Relaxed structures: Ca6SeTe5

In Ca6SeTe5, a fraction x of the Te atoms was replaced by S. Every composition used one cell of 12 atoms with 5 of these sites, and the atoms and the lattice relaxed.

Ca6SeTe5 (C2/m), relaxed in r2SCAN+D3(BJ)-ATM:
{"group": "C2/m", "cell": {"a": 7.685, "b": 13.305, "c": 7.68, "beta": 109.5}, "sites": [["Ca", "4i", 0.2399, 0.5, 0.255], ["Ca", "8j", 0.2421, 0.3391, 0.7437], ["Se", "2d", 0, 0.5, 0.5], ["Te", "2a", 0, 0, 0], ["Te", "4g", 0, 0.3309, 0], ["Te", "4h", 0, 0.1664, 0.5]]}

Ca6SeTe3S2 (C2), relaxed in r2SCAN:
{"group": "C2", "cell": {"a": 7.471, "b": 12.94, "c": 7.464, "beta": 110.1}, "sites": [["Ca", "4c", 0.2414, 0.5175, 0.256], ["Ca", "4c", 0.2416, 0.321, 0.7431], ["Ca", "4c", 0.242, 0.6613, 0.7476], ["S", "2a", 0, 0.667, 0], ["S", "2b", 0, 0.1668, 0.5], ["Se", "2b", 0, 0.4993, 0.5], ["Te", "2a", 0, 0.335, 0], ["Te", "2a", 0, 0.9952, 0], ["Te", "2b", 0, 0.8371, 0.5]]}

Ca6SeTe3S2 (C2), relaxed in r2SCAN+D3(BJ)-ATM:
{"group": "C2", "cell": {"a": 7.429, "b": 12.868, "c": 7.422, "beta": 110.08}, "sites": [["Ca", "4c", 0.2413, 0.5175, 0.2558], ["Ca", "4c", 0.2416, 0.321, 0.743], ["Ca", "4c", 0.2421, 0.6613, 0.7473], ["S", "2a", 0, 0.6673, 0], ["S", "2b", 0, 0.1667, 0.5], ["Se", "2b", 0, 0.499, 0.5], ["Te", "2a", 0, 0.3351, 0], ["Te", "2a", 0, 0.995, 0], ["Te", "2b", 0, 0.8373, 0.5]]}

Ca6SeTe2S3 (C2), relaxed in HSE06:
{"group": "C2", "cell": {"a": 7.346, "b": 12.683, "c": 7.343, "beta": 110.3}, "sites": [["Ca", "4c", 0.245, 0.9826, 0.7534], ["Ca", "4c", 0.2452, 0.17, 0.2459], ["Ca", "4c", 0.2456, 0.8475, 0.248], ["S", "2a", 0, 0.0004, 0], ["S", "2a", 0, 0.3323, 0], ["S", "2b", 0, 0.8323, 0.5], ["Se", "2b", 0, 0.5031, 0.5], ["Te", "2a", 0, 0.6652, 0], ["Te", "2b", 0, 0.1665, 0.5]]}

Ca6SeTe2S3 (C2), relaxed in r2SCAN+D3(BJ)-ATM:
{"group": "C2", "cell": {"a": 7.302, "b": 12.608, "c": 7.3, "beta": 110.23}, "sites": [["Ca", "4c", 0.2451, 0.9828, 0.7532], ["Ca", "4c", 0.2453, 0.1699, 0.246], ["Ca", "4c", 0.2458, 0.8473, 0.2479], ["S", "2a", 0, 0.0008, 0], ["S", "2a", 0, 0.3322, 0], ["S", "2b", 0, 0.8319, 0.5], ["Se", "2b", 0, 0.5032, 0.5], ["Te", "2a", 0, 0.6652, 0], ["Te", "2b", 0, 0.1665, 0.5]]}

Ca6SeTeS4 (C2), relaxed in r2SCAN+D3(BJ)-ATM:
{"group": "C2", "cell": {"a": 7.144, "b": 12.37, "c": 7.125, "beta": 109.42}, "sites": [["Ca", "4c", 0.2322, 0.8301, 0.2562], ["Ca", "4c", 0.2337, 0.009, 0.746], ["Ca", "4c", 0.2428, 0.6609, 0.7461], ["S", "2a", 0, 0.0001, 0], ["S", "2a", 0, 0.6663, 0], ["S", "2b", 0, 0.1685, 0.5], ["S", "2b", 0, 0.8332, 0.5], ["Se", "2b", 0, 0.4968, 0.5], ["Te", "2a", 0, 0.3352, 0]]}

Ca6SeS5 (C2/m), relaxed in HSE06:
{"group": "C2/m", "cell": {"a": 7.03, "b": 12.176, "c": 7.029, "beta": 109.48}, "sites": [["Ca", "4i", 0.245, 0, 0.7536], ["Ca", "8j", 0.246, 0.1698, 0.2475], ["S", "2a", 0, 0, 0], ["S", "4g", 0, 0.3339, 0], ["S", "4h", 0, 0.1666, 0.5], ["Se", "2d", 0, 0.5, 0.5]]}
